Relaxed structures: Hg3Se2Te

In Hg3Se2Te, every Hg atom was replaced by Mg or Pb. Each began in the structure of Hg3Se2Te, and the atoms and the lattice relaxed within its symmetry.

Hg3Se2Te (Imm2), relaxed in AM05 (VASP):
{"group": "Imm2", "cell": {"a": 4.458, "b": 13.363, "c": 6.273}, "sites": [["Hg", "2b", 0, 0.5, 0.9805], ["Hg", "4d", 0, 0.1727, 0.0091], ["Se", "4d", 0, 0.3317, 0.7498], ["Te", "2a", 0, 0, 0.7517]]}

Hg3Se2Te (Imm2), relaxed in HSE06 (VASP):
{"group": "Imm2", "cell": {"a": 4.467, "b": 13.396, "c": 6.305}, "sites": [["Hg", "2b", 0, 0.5, 0.0192], ["Hg", "4d", 0, 0.1729, 0.9909], ["Se", "4d", 0, 0.3317, 0.2504], ["Te", "2a", 0, 0, 0.2481]]}

Hg3Se2Te (Imm2), relaxed in optB88-vdW (CP2K):
{"group": "Imm2", "cell": {"a": 4.559, "b": 13.663, "c": 6.4}, "sites": [["Hg", "2b", 0, 0.5, 0.0207], ["Hg", "4d", 0, 0.1737, 0.99], ["Se", "4d", 0, 0.3317, 0.2509], ["Te", "2a", 0, 0, 0.2474]]}

Mg3Se2Te (Imm2), relaxed in AM05 (VASP):
{"group": "Imm2", "cell": {"a": 4.337, "b": 13.004, "c": 6.103}, "sites": [["Mg", "2b", 0, 0.5, 0.0278], ["Mg", "4d", 0, 0.1764, 0.9862], ["Se", "4d", 0, 0.331, 0.2516], ["Te", "2a", 0, 0, 0.2465]]}

Pb3Se2Te (Imm2), held on the lattice of Hg3Se2Te, relaxed in r2SCAN (our DFT code):
{"group": "Imm2", "cell": {"a": 4.474, "b": 13.413, "c": 6.291}, "sites": [["Pb", "2b", 0, 0.5, 0.8391], ["Pb", "4d", 0, 0.322, 0.2054], ["Se", "4d", 0, 0.3115, 0.6464], ["Te", "2a", 0, 0, 0.7073]]}

Pb3Se2Te (Imm2), held on the lattice of Hg3Se2Te, relaxed in PBEsol (our DFT code):
{"group": "Imm2", "cell": {"a": 4.436, "b": 13.296, "c": 6.236}, "sites": [["Pb", "2b", 0, 0.5, 0.842], ["Pb", "4d", 0, 0.3226, 0.2009], ["Se", "4d", 0, 0.3121, 0.6457], ["Te", "2a", 0, 0, 0.7148]]}

Pb3Se2Te (Imm2), held on the lattice of Hg3Se2Te, relaxed in AM05 (VASP):
{"group": "Imm2", "cell": {"a": 4.458, "b": 13.363, "c": 6.273}, "sites": [["Pb", "2b", 0, 0.5, 0.1581], ["Pb", "4d", 0, 0.3224, 0.796], ["Se", "4d", 0, 0.3114, 0.3515], ["Te", "2a", 0, 0, 0.2968]]}

Pb3Se2Te (Imm2), held on the lattice of Hg3Se2Te, relaxed in optB88-vdW (CP2K):
{"group": "Imm2", "cell": {"a": 4.56, "b": 13.663, "c": 6.4}, "sites": [["Pb", "2b", 0, 0.5, 0.1722], ["Pb", "4d", 0, 0.3226, 0.7897], ["Se", "4d", 0, 0.3094, 0.3491], ["Te", "2a", 0, 0, 0.3002]]}
